Relaxed structures: TiMoCo

Biaxial strain was applied to TiMoCo in the (100) plane. Positive strain is tensile. Indices refer to the conventional cell of the ordered crystal (Ima2). On the tetragonal axes of the simpler crystal in which Ti and Mo aren't told apart, (100) is of the type {001}. The atoms and the rest of the lattice relaxed, so that the only stress is the imposed one.

TiMoCo (Ima2), relaxed in r2SCAN+rVV10:
{"group": "Ima2", "cell": {"a": 4.835, "b": 5.844, "c": 5.891}, "sites": [["Co", "4a", 0, 0, 0.7494], ["Mo", "4b", 0.25, 0.1595, 0.0907], ["Ti", "4b", 0.25, 0.6587, 0.9099]]}

TiMoCo (Ima2), -1.2% biaxial strain in the (100) plane, relaxed in PBEsol:
{"group": "Ima2", "cell": {"a": 4.846, "b": 5.773, "c": 5.803}, "sites": [["Co", "4a", 0, 0, 0.249], ["Mo", "4b", 0.25, 0.6579, 0.0916], ["Ti", "4b", 0.25, 0.1589, 0.9094]]}

TiMoCo (Ima2), -1.2% biaxial strain in the (100) plane, relaxed in r2SCAN+rVV10:
{"group": "Ima2", "cell": {"a": 4.883, "b": 5.774, "c": 5.819}, "sites": [["Co", "4a", 0, 0, 0.2494], ["Mo", "4b", 0.25, 0.6591, 0.0909], ["Ti", "4b", 0.25, 0.1582, 0.9097]]}

TiMoCo (Ima2), +1.2% biaxial strain in the (100) plane, relaxed in PBEsol:
{"group": "Ima2", "cell": {"a": 4.749, "b": 5.913, "c": 5.944}, "sites": [["Co", "4a", 0, 0, 0.2492], ["Mo", "4b", 0.25, 0.6585, 0.091], ["Ti", "4b", 0.25, 0.1597, 0.9098]]}

TiMoCo (Ima2), +1.2% biaxial strain in the (100) plane, relaxed in r2SCAN+rVV10:
{"group": "Ima2", "cell": {"a": 4.788, "b": 5.914, "c": 5.96}, "sites": [["Co", "4a", 0, 0, 0.2494], ["Mo", "4b", 0.25, 0.6596, 0.0905], ["Ti", "4b", 0.25, 0.1592, 0.9101]]}

TiMoCo (Ima2), +2.4% biaxial strain in the (100) plane, relaxed in PBEsol:
{"group": "Ima2", "cell": {"a": 4.7, "b": 5.983, "c": 6.015}, "sites": [["Co", "4a", 0, 0, 0.2492], ["Mo", "4b", 0.25, 0.6585, 0.0908], ["Ti", "4b", 0.25, 0.1602, 0.9099]]}

TiMoCo (Ima2), +2.4% biaxial strain in the (100) plane, relaxed in r2SCAN+rVV10:
{"group": "Ima2", "cell": {"a": 4.739, "b": 5.985, "c": 6.031}, "sites": [["Co", "4a", 0, 0, 0.2494], ["Mo", "4b", 0.25, 0.6596, 0.0903], ["Ti", "4b", 0.25, 0.1597, 0.9103]]}

TiMoCo (Ima2), +2.4% biaxial strain in the (100) plane, other dimensions held, relaxed in PBEsol:
{"group": "Ima2", "cell": {"a": 4.797, "b": 5.983, "c": 6.015}, "sites": [["Co", "4a", 0, 0, 0.7497], ["Mo", "4b", 0.25, 0.1596, 0.0903], ["Ti", "4b", 0.25, 0.6598, 0.9101]]}

TiMoCo (Ima2), +2.4% biaxial strain in the (100) plane, other dimensions held, relaxed in r2SCAN+rVV10:
{"group": "Ima2", "cell": {"a": 4.835, "b": 5.985, "c": 6.031}, "sites": [["Co", "4a", 0, 0, 0.2499], ["Mo", "4b", 0.25, 0.661, 0.0898], ["Ti", "4b", 0.25, 0.1593, 0.9104]]}
